Computed properties of Ba3TiO5 (P-43m)

This crystal was derived from Ba3GeO5 (P-43m) by replacing Ge by Ti.

Structure relaxed by HSE06 in the program VASP. Also run on that structure: G0W0@HSE06 (VASP). Relaxed separately: r2SCAN (VASP).

Computing times, on virtual CPUs of a shared Intel Xeon server
Method | k-points | One run
HSE06 (VASP) | 2×2×2 | not given
r2SCAN (VASP) | 5×5×5 | not given
OFR2 (VASP) | 5×5×5 | not given
MS2 (GPAW) | 5×5×5 | 5.6 min on 2 CPUs
DD-RSH-CAM (VASP) | 3×3×3 | not given
G0W0@HSE06 (VASP) | 3×3×3 | not given
evGW0@r2SCAN (VASP) | 2×2×2 | not given
G0W0+BSE (VASP) | 5×5×5 | not given
One run is the wall time to compute the 9-atom cell from scratch, at fixed geometry with those k-points, plus any analysis of its bands, orbitals and charges, which differs between methods. One run of DD-RSH-CAM (VASP) leaves out the run for its permittivity. Semilocal runs correct the energies, forces and stresses of HSE06 (VASP) for a coarse k-mesh, and a single run's time leaves them out. The time of a method with +BSE in its name includes its semilocal bands and screening, but not the run whose gap it borrows.

The G0W0@HSE06 gap is rough, as its basis and k-mesh aren't fully converged. The HSE06 k-mesh is coarse, which can put its gap about 0.1 eV off.

Property | HSE06 | G0W0@HSE06 | r2SCAN
Band gap (eV) | 3.65 | 4.02 | 2.74
Formation energy (eV/atom) | −3.000 | n/a | −3.147
Volume per atom (Å³) | 19.52 | n/a | 19.64
Bulk modulus (GPa) | 74 | n/a | 75
Harmonic-mean electron mass (m_e) | n/a | n/a | 0.450
Shear modulus (GPa) | 21 | n/a | 22

In HSE06 the gap is direct; the valence edge is mainly O p; the conduction edge is mainly Ba s and O s. The self-consistent evGW0@r2SCAN in the program VASP gives a band gap of 3.71 eV. Excitons were added by the Bethe-Salpeter equation (G0W0+BSE, in VASP), on r2SCAN bands moved rigidly to the gap of G0W0@HSE06. The equation's k-mesh and limited bands can put its refractive index 5% off, or 10% near the absorption edge. Too narrow a borrowed gap puts the excitons too low by as much, and an index too high. In G0W0+BSE, the mean refractive index at 589 nm is 1.97.

At 0 K, PBEsol in the program VASP finds no imaginary vibration at the zone centre, though the machine-learned potential MACE-MPA-0 finds it unstable, with imaginary vibration in a supercell of 72 atoms (down to 34i cm⁻¹).

The crystal is cubic (P-43m). Its primitive cell in extended XYZ format, in Å:
9
Lattice="5.6006 0 0 0 5.6006 0 0 0 5.6006" pbc="T T T"
O 2.8 2.8 2.8
O 1.045 1.045 1.045
O 1.045 4.556 4.556
O 4.556 4.556 1.045
O 4.556 1.045 4.556
Ti 0 0 0
Ba 0 2.8 2.8
Ba 2.8 0 2.8
Ba 2.8 2.8 0

Ba has 6 O at 2.69 to 2.80 Å; Ti has 4 O at 1.81 Å.